Ga2PC2 (I4/mmm)

Ga2PC2 was built from Ga2BC2 (I4/mmm; itself made from Sc2BC2 by substitution) by replacing B by P.

The geometry is from PBEsol (our DFT code, 420 eV cutoff) under symmetry constraints. Values from the machine-learned potential MACE-MPA-0 follow a separate relaxation.

Computing times, on virtual CPUs of a shared Intel Xeon (Granite Rapids) server
Method | k-points | One run
PBEsol (our DFT code) | 11×11×11 | 36 s on 1 CPU
r2SCAN (GPAW) | 11×11×11 | not given
MACE-MPA-0 | n/a | under 1 s on 1 CPU
One run is the wall time to compute the 5-atom cell from scratch, at fixed geometry with those k-points, plus any analysis of its bands, orbitals and charges, which differs between methods.

The cell's proportions changed by 31% as it relaxed. A machine-learned potential finds that this structure, once disturbed, distorts and gains at least 418 meV per atom. The density of states is a broadened average over interpolated bands, and can be 20% or more from the value at the Fermi level itself. PBEsol: This metal's phonons change too much with the k-mesh or smearing to give. The formation energy's elemental references include diamond-cubic C and orthorhombic P.

Property | PBEsol | MACE-MPA-0
Formation energy (eV/atom) | 0.934 | 0.843
Volume per atom (Å³) | 11.44 | 12.34
Density of states at E_F (states/eV per atom) | 0.36 | n/a

It has no band gap in PBEsol.

At 0 K, PBEsol finds it unstable, with imaginary vibration at the zone centre (down to 127i cm⁻¹). In PBEsol it is unstable against its elements.

Tetragonal, I4/mmm (No. 139), with a = 3.044 Å, c = 12.343 Å
P 2a (0, 0, 0)
C 4e (0, 0, 0.1487)
Ga 4e (0, 0, 0.3347)